Computed properties of Au3La (P4/mmm)

This crystal was modelled from Mg3La (Fm-3m) by replacing Mg by Li, then relaxing it anew from a structure of space group P4/mmm, then replacing Li by Au.

We optimised the atoms and lattice with plane-wave PBE in VASP, keeping the symmetry. For comparison we relaxed it with the machine-learned potential PET-OMAD-S and r2SCAN (VASP).

Computing times, on virtual CPUs of a shared server
Method | k-points | Work | Runs | Total CPU time
PBE (VASP) | 8×8×7 | 4 cells of 4 atoms, relaxed, with elastic constants | 58 | 2.2 h
r2SCAN (VASP) | 8×8×7 | 4 cells of 4 atoms, relaxed, some with elastic constants | 34 | 7.9 h
PET-OMAD-S | n/a | 4 cells of 4 atoms, relaxed, some with phonons and elastic constants | 68 | 0.7 min
This crystal was computed as one of a series. A total includes any relaxation, mostly from another method's geometry, and further runs for band edges, spin states, other properties or references, whose cells and meshes can differ.

A machine-learned potential finds that this structure, once disturbed, distorts and gains at least 108 meV per atom. The Fermi velocity is from interpolated bands, which at times puts it 10 to 20% too low. The density of states is a broadened average over interpolated bands, and can be 20% or more from the value at the Fermi level itself.

data_Au3La
_symmetry_space_group_name_H-M 'P4/mmm'
_symmetry_Int_Tables_number 123
_cell_length_a 4.463
_cell_length_b 4.463
_cell_length_c 4.607
_cell_angle_alpha 90
_cell_angle_beta 90
_cell_angle_gamma 90
loop_
_atom_site_label
_atom_site_fract_x
_atom_site_fract_y
_atom_site_fract_z
Au1 0 0.5 0.5
Au2 0.5 0.5 0
La1 0 0 0

At 0 K, local-orbital PBEsol in the program SIESTA finds no imaginary vibration at the zone centre, though PET-OMAD-S finds it unstable against strain.

Property | PBE | PET-OMAD-S | r2SCAN
Formation energy (eV/atom) | −0.514 | −0.397 | n/a
Volume per atom (Å³) | 22.94 | 21.84 | 22.58
Bulk modulus (GPa) | 79 | n/a | 85
Density of states at E_F (states/eV per atom) | 0.44 | n/a | 0.40
Shear modulus (GPa) | 12 | n/a | 12
Debye temperature from elasticity (K) | 115 | n/a | 115
Highest phonon at Γ (cm⁻¹) | n/a | 120 | n/a
Mean Fermi velocity (10⁵ m/s) | 6.5 | n/a | 7.1

It has no band gap in PBE.